Relaxed structures: Ge2SiN4

The amount of C in Ge2SiN4 was varied, by putting it in place of one N atom (site 4 of 4) in cells of 28 and 14 atoms. In each cell the atoms and the lattice relaxed.

C substituting for N (site 4 of 4) in Ge2SiN4 (R3m), 6.25% C, spin-polarized, relaxed in PBEsol (Quantum ESPRESSO):
28
Lattice="2.8543 -4.9438 0 5.7086 0 0 0 3.2959 9.41" pbc="T T T"
Ge 4.272 -4.125 0.568
Ge 7.145 -4.125 0.568
Ge 5.709 -1.637 0.568
C 5.709 0 1.706
N 4.399 -2.54 1.784
N 7.018 -2.54 1.784
N 2.854 0.136 1.784
Ge 2.854 -1.648 2.387
Si 5.709 -3.296 2.95
Si 5.709 0 3.563
N 5.709 -1.736 4.111
N 1.504 0.868 4.111
N 4.205 0.868 4.111
N 2.854 -1.648 4.253
Ge 4.286 -2.474 5.301
Ge 7.132 -2.474 5.301
Ge 2.854 0.005 5.301
N 2.854 1.648 6.399
N 4.164 -0.892 6.479
N 7.254 -0.892 6.479
N 5.709 1.784 6.479
Ge 5.709 0 7.072
Si 2.854 -1.648 7.631
Si 2.854 1.648 8.184
N 2.854 -0.067 8.755
N 1.369 2.506 8.755
N 4.34 2.506 8.755
N 5.709 0 8.953

C substituting for N (site 4 of 4) in Ge2SiN4 (R3m), 12.5% C, spin-polarized, relaxed in PBEsol (Quantum ESPRESSO):
14
Lattice="2.8536 1.6475 4.7547 -2.8536 1.6475 4.7547 0 -3.295 4.7547" pbc="T T T"
C 0 0 1.719
Si 0 0 3.568
N 0 -1.725 4.117
N -1.494 0.862 4.117
N 1.494 0.862 4.117
N -1.544 -0.891 6.557
N 1.544 -0.891 6.557
N 0 1.782 6.557
Ge 0 0 7.165
N 0 0 9.059
Ge -1.44 -0.831 10.09
Ge 1.44 -0.831 10.09
Ge 0 1.663 10.09
Si 0 0 12.479
